Relaxed structures: NbMo4

The outermost plane of Mo on both faces of a (010) film of NbMo4 was replaced by W or Re. The film has 20 atoms in its cell. They relaxed, at the in-plane lattice that an earlier step gave it.

A (010) film of NbMo4, about 9 Å thick ({110} on the underlying cubic axes), relaxed in PBEsol:
20
Lattice="11.2418 0 0 -0.4423 3.1223 0 0 0 19.7157" pbc="T T F"
Nb 0 0 6.46
Mo 4.426 0.627 6.614
Mo 8.76 1.241 6.618
Mo 2.04 1.881 6.618
Mo 6.373 2.495 6.614
Mo 2.24 0.317 8.73
Mo 6.602 0.935 8.744
Nb -0.221 1.561 8.721
Mo 4.198 2.187 8.744
Mo 8.56 2.805 8.73
Nb 0 0 10.994
Mo 4.419 0.626 10.971
Mo 8.781 1.244 10.985
Mo 2.019 1.878 10.985
Mo 6.381 2.496 10.971
Mo 2.261 0.32 13.098
Mo 6.595 0.934 13.102
Mo 4.205 2.188 13.102
Mo 8.539 2.802 13.098
Nb -0.221 1.561 13.256

A (010) film of NbMo4, about 9 Å thick ({110} on the underlying cubic axes), relaxed in r2SCAN:
20
Lattice="11.2418 0 0 -0.4423 3.1223 0 0 0 19.7157" pbc="T T F"
Nb 0 0 6.393
Mo 4.423 0.627 6.572
Mo 8.758 1.241 6.566
Mo 2.042 1.882 6.566
Mo 6.377 2.496 6.572
Mo 2.237 0.317 8.714
Mo 6.605 0.936 8.731
Nb -0.221 1.561 8.699
Mo 4.195 2.187 8.731
Mo 8.563 2.805 8.714
Nb 0 0 11.017
Mo 4.416 0.626 10.985
Mo 8.784 1.244 11.001
Mo 2.016 1.878 11.001
Mo 6.384 2.497 10.985
Mo 2.263 0.321 13.15
Mo 6.598 0.935 13.143
Mo 4.201 2.188 13.143
Mo 8.536 2.802 13.15
Nb -0.221 1.561 13.323

A (010) film of NbMo4, about 9 Å thick ({110} on the underlying cubic axes), with W for the outermost Mo, relaxed in PBEsol:
20
Lattice="11.2418 0 0 -0.4423 3.1223 0 0 0 19.796" pbc="T T F"
Nb 0 0 6.468
W 4.423 0.627 6.628
W 8.759 1.241 6.641
W 2.04 1.881 6.641
W 6.376 2.496 6.628
Mo 2.237 0.317 8.772
Mo 6.602 0.935 8.786
Nb -0.221 1.561 8.753
Mo 4.198 2.187 8.786
Mo 8.563 2.805 8.772
Nb 0 0 11.043
Mo 4.419 0.626 11.01
Mo 8.784 1.244 11.024
Mo 2.016 1.878 11.024
Mo 6.38 2.496 11.01
W 2.261 0.32 13.155
W 6.597 0.935 13.168
W 4.202 2.188 13.168
W 8.538 2.802 13.155
Nb -0.221 1.561 13.328

A (010) film of NbMo4, about 9 Å thick ({110} on the underlying cubic axes), with W for the outermost Mo, relaxed in r2SCAN:
20
Lattice="11.2418 0 0 -0.4423 3.1223 0 0 0 19.796" pbc="T T F"
Nb 0 0 6.383
W 4.419 0.626 6.594
W 8.759 1.241 6.588
W 2.041 1.882 6.588
W 6.381 2.496 6.594
Nb -0.221 1.561 8.723
Mo 2.228 0.316 8.752
Mo 6.607 0.936 8.772
Mo 4.192 2.186 8.772
Mo 8.571 2.807 8.752
Mo 4.414 0.625 11.024
Mo 8.792 1.245 11.044
Mo 2.007 1.877 11.044
Mo 6.386 2.497 11.024
Nb 0 0 11.073
W 2.262 0.32 13.208
W 6.602 0.935 13.202
W 4.198 2.187 13.202
W 8.538 2.802 13.208
Nb -0.221 1.561 13.413

A (010) film of NbMo4, about 9 Å thick ({110} on the underlying cubic axes), with Re for the outermost Mo, relaxed in PBEsol:
20
Lattice="11.2418 0 0 -0.4423 3.1223 0 0 0 19.796" pbc="T T F"
Nb 0 0 6.431
Re 4.415 0.625 6.694
Re 8.756 1.24 6.693
Re 2.043 1.882 6.693
Re 6.385 2.497 6.694
Nb -0.221 1.561 8.746
Mo 2.215 0.314 8.765
Mo 6.607 0.936 8.776
Mo 4.193 2.186 8.776
Mo 8.584 2.809 8.765
Mo 4.414 0.625 11.02
Mo 8.805 1.247 11.031
Mo 1.994 1.875 11.031
Mo 6.385 2.497 11.02
Nb 0 0 11.05
Re 2.264 0.321 13.103
Re 6.606 0.936 13.102
Re 4.194 2.187 13.102
Re 8.535 2.802 13.103
Nb -0.221 1.561 13.365

A (010) film of NbMo4, about 9 Å thick ({110} on the underlying cubic axes), with Re for the outermost Mo, relaxed in r2SCAN:
20
Lattice="11.2418 0 0 -0.4423 3.1223 0 0 0 19.796" pbc="T T F"
Nb 0 0 6.369
Re 4.416 0.626 6.659
Re 8.751 1.24 6.654
Re 2.048 1.883 6.654
Re 6.383 2.497 6.659
Mo 2.214 0.314 8.747
Nb -0.221 1.561 8.728
Mo 8.585 2.809 8.747
Mo 6.608 0.936 8.76
Mo 4.191 2.186 8.76
Mo 4.412 0.625 11.036
Mo 8.807 1.248 11.049
Mo 1.993 1.875 11.049
Mo 6.387 2.497 11.036
Nb 0 0 11.068
Re 2.269 0.321 13.142
Re 6.605 0.936 13.137
Re 4.195 2.187 13.137
Re 8.53 2.801 13.142
Nb -0.221 1.561 13.427
